Monoclinic Ag2HgSiOSe3 from first principles

This crystal was built from Cu2HgSiSTe3 (Cm) by replacing Cu by Ag, then replacing S by O, then replacing Te by Se.

Method
VASP relaxed the cell in HSE06, with PBE PAW potentials (O, Si, Se, Ag, Hg), a 520 eV cutoff, Gaussian smearing of 0.02 eV, 25% exact exchange screened at 0.2 1/Å, and energies, forces and stresses corrected to twice the k-points along each axis by r2SCAN's change. A copy was also relaxed with r2SCAN (VASP) and the machine-learned potential SevenNet-0.

Computing times, on virtual CPUs of a shared Intel Xeon server
Method | k-points | One run
HSE06 (VASP) | 3×3×3 | 4.2 min on 8 CPUs
r2SCAN (VASP) | 5×5×5 | 3.8 min on 2 CPUs
M06-SX (VASP) | 3×3×3 | 5.8 min on 4 CPUs
SevenNet-0 | n/a | under 1 s on 1 CPU
One run is the wall time to compute the 8-atom cell from scratch, at fixed geometry with those k-points, plus any analysis of its bands, orbitals and charges, which differs between methods. Semilocal runs correct the energies, forces and stresses of HSE06 (VASP) for a coarse k-mesh, and a single run's time leaves them out.

Spin-orbit coupling is left out of the properties listed below, though the crystal holds Hg. The HSE06 k-mesh is coarse, which can put its gap about 0.05 eV off.

Structure
The crystal is monoclinic (Cm). Its primitive cell in fractional coordinates:
a, b, c = 5.95, 5.95, 6.926 Å; α, β, γ = 116.73°, 116.73°, 84.17°
Si 0.9954 0.9954 0.4383
O 0.05 0.05 0.2597
Ag 0.7627 0.1954 0.9879
Ag 0.1954 0.7627 0.9879
Se 0.6667 0.6667 0.212
Se 0.8874 0.3208 0.7155
Se 0.3208 0.8874 0.7155
Hg 0.5965 0.5965 0.5253

Stability
At 0 K, SevenNet-0 finds a vibration that is very soft or unstable.

Properties
Property | HSE06 | r2SCAN | SevenNet-0
Band gap (eV) | 1.14 | 0.41 | n/a
Formation energy (eV/atom) | −0.571 | −0.542 | −0.497
Volume per atom (Å³) | 24.26 | 23.48 | 24.44
Harmonic-mean electron mass (m_e) | n/a | 0.173 | n/a
Harmonic-mean hole mass (m_e) | n/a | 0.58 | n/a

In HSE06 the gap is indirect. PBEsol in the program VASP disagrees on the band gap, giving 0.11 eV.